Relaxed structures: TaNbMo2S8

One point defect at a time was put into TaNbMo2S8: Mo vacancy (site 1 of 2); Ta-on-Mo antisite (site 2 of 2); S interstitial. The perfect cell has 24 atoms. Its lattice was held, and the atoms relaxed.

TaNbMo2S8 (Pmm2), relaxed in rVV10:
{"group": "Pmm2", "cell": {"a": 3.297, "b": 12.124, "c": 5.72}, "sites": [["Mo", "1a", 0, 0, 0.9995], ["Mo", "1c", 0.5, 0, 0.4996], ["Nb", "1d", 0.5, 0.5, 0.4947], ["S", "2g", 0, 0.1275, 0.6664], ["S", "2g", 0, 0.3669, 0.3334], ["S", "2h", 0.5, 0.1275, 0.1663], ["S", "2h", 0.5, 0.3699, 0.8336], ["Ta", "1b", 0, 0.5, 0.0067]]}

A neutral Mo vacancy (site 1 of 2) in TaNbMo2S8 (Pmm2), 24-atom cell, relaxed in rVV10:
{"group": "Amm2", "cell": {"a": 12.124, "b": 6.593, "c": 11.441}, "sites": [["Mo", "2a", 0, 0, 0.4936], ["Mo", "4d", 0, 0.2403, 0.2532], ["Nb", "4e", 0.5, 0.2457, 0.2524], ["S", "4c", 0.1251, 0, 0.6666], ["S", "4c", 0.1275, 0, 0.1716], ["S", "4c", 0.3655, 0, 0.3338], ["S", "4c", 0.3683, 0, 0.8334], ["S", "8f", 0.1272, 0.2432, 0.4143], ["S", "8f", 0.3695, 0.2494, 0.5831], ["Ta", "2b", 0.5, 0, 0.4959], ["Ta", "2b", 0.5, 0, 0.9985]]}

A neutral Mo vacancy (site 1 of 2) in TaNbMo2S8 (Pmm2), 24-atom cell, relaxed in r2SCAN+D3(BJ):
{"group": "Amm2", "cell": {"a": 12.064, "b": 6.502, "c": 11.286}, "sites": [["Mo", "2a", 0, 0, 0.4932], ["Mo", "4d", 0, 0.2394, 0.2536], ["Nb", "4e", 0.5, 0.2436, 0.2526], ["S", "4c", 0.1237, 0, 0.6667], ["S", "4c", 0.1267, 0, 0.1725], ["S", "4c", 0.366, 0, 0.3338], ["S", "4c", 0.3699, 0, 0.8331], ["S", "8f", 0.1264, 0.242, 0.4141], ["S", "8f", 0.3709, 0.2491, 0.583], ["Ta", "2b", 0.5, 0, 0.4947], ["Ta", "2b", 0.5, 0, 0.9984]]}

A neutral Ta-on-Mo antisite (site 2 of 2) in TaNbMo2S8 (Pmm2), 24-atom cell, relaxed in rVV10:
{"group": "Amm2", "cell": {"a": 12.124, "b": 6.593, "c": 11.441}, "sites": [["Mo", "2a", 0, 0, 0.9998], ["Mo", "4d", 0, 0.2496, 0.7503], ["Nb", "2b", 0.5, 0, 0.0023], ["Nb", "2b", 0.5, 0, 0.5026], ["S", "4c", 0.1265, 0, 0.1667], ["S", "4c", 0.1282, 0, 0.6686], ["S", "4c", 0.3696, 0, 0.8333], ["S", "4c", 0.3698, 0, 0.3331], ["S", "8f", 0.1283, 0.2473, 0.9158], ["S", "8f", 0.3669, 0.2498, 0.0834], ["Ta", "2a", 0, 0, 0.5001], ["Ta", "4e", 0.5, 0.2496, 0.7471]]}

A neutral Ta-on-Mo antisite (site 2 of 2) in TaNbMo2S8 (Pmm2), 24-atom cell, relaxed in r2SCAN+D3(BJ):
{"group": "Amm2", "cell": {"a": 12.064, "b": 6.502, "c": 11.286}, "sites": [["Mo", "2a", 0, 0, 0.9998], ["Mo", "4d", 0, 0.2496, 0.7503], ["Nb", "2b", 0.5, 0, 0.003], ["Nb", "2b", 0.5, 0, 0.5039], ["S", "4c", 0.1252, 0, 0.1667], ["S", "4c", 0.1269, 0, 0.6687], ["S", "4c", 0.3711, 0, 0.8336], ["S", "4c", 0.3718, 0, 0.3333], ["S", "8f", 0.127, 0.2471, 0.9158], ["S", "8f", 0.3677, 0.2496, 0.0833], ["Ta", "2a", 0, 0, 0.5002], ["Ta", "4e", 0.5, 0.2487, 0.7457]]}

A neutral S interstitial in TaNbMo2S8 (Pmm2), 24-atom cell, relaxed in rVV10:
25
Lattice="-6.593 0 0 3.2965 0 5.7203 0 12.1237 0" pbc="T T T"
Ta -3.37 5.834 0.044
Mo -6.484 0.122 0.08
Mo -3.172 0.114 0.084
S -1.667 7.442 0.758
S -4.965 4.203 0.918
S -4.961 7.532 0.905
S -1.648 4.317 0.96
S -3.179 1.643 1.989
S 0.112 1.647 1.991
S -3.185 10.686 1.986
S 0.138 10.709 1.975
Nb -4.922 5.85 2.733
Mo -4.825 0.11 2.947
Mo -1.53 0.11 2.943
Nb -1.634 5.936 2.857
S -1.414 8.472 3.06
S -3.274 4.319 3.784
S 0.021 4.325 3.808
S -3.464 7.462 3.876
S 0.184 7.51 3.907
S -1.531 1.65 4.842
S 1.76 1.656 4.843
S 1.765 10.677 4.849
S -1.532 10.719 4.881
Ta -3.262 5.867 5.716

A neutral S interstitial in TaNbMo2S8 (Pmm2), 24-atom cell, relaxed in r2SCAN+D3(BJ):
25
Lattice="-6.502 0 0 3.251 0 5.6431 0 12.0637 0" pbc="T T T"
Ta -3.322 5.81 0.046
Mo -6.393 0.12 0.077
Mo -3.13 0.113 0.08
S -1.642 7.395 0.756
S -4.896 4.199 0.907
S -1.625 4.31 0.947
S -4.893 7.483 0.896
S 0.133 10.667 1.948
S -3.136 1.623 1.959
S 0.111 1.627 1.961
S -3.14 10.647 1.957
Nb -4.853 5.825 2.7
Nb -1.611 5.903 2.82
Mo -4.759 0.11 2.904
Mo -1.51 0.109 2.901
S -1.4 8.408 3.019
S -3.23 4.31 3.736
S 0.023 4.316 3.761
S -3.407 7.416 3.826
S 0.172 7.462 3.853
S -1.511 1.629 4.775
S 1.737 1.635 4.776
S 1.74 10.64 4.78
S -1.51 10.676 4.807
Ta -3.216 5.842 5.642
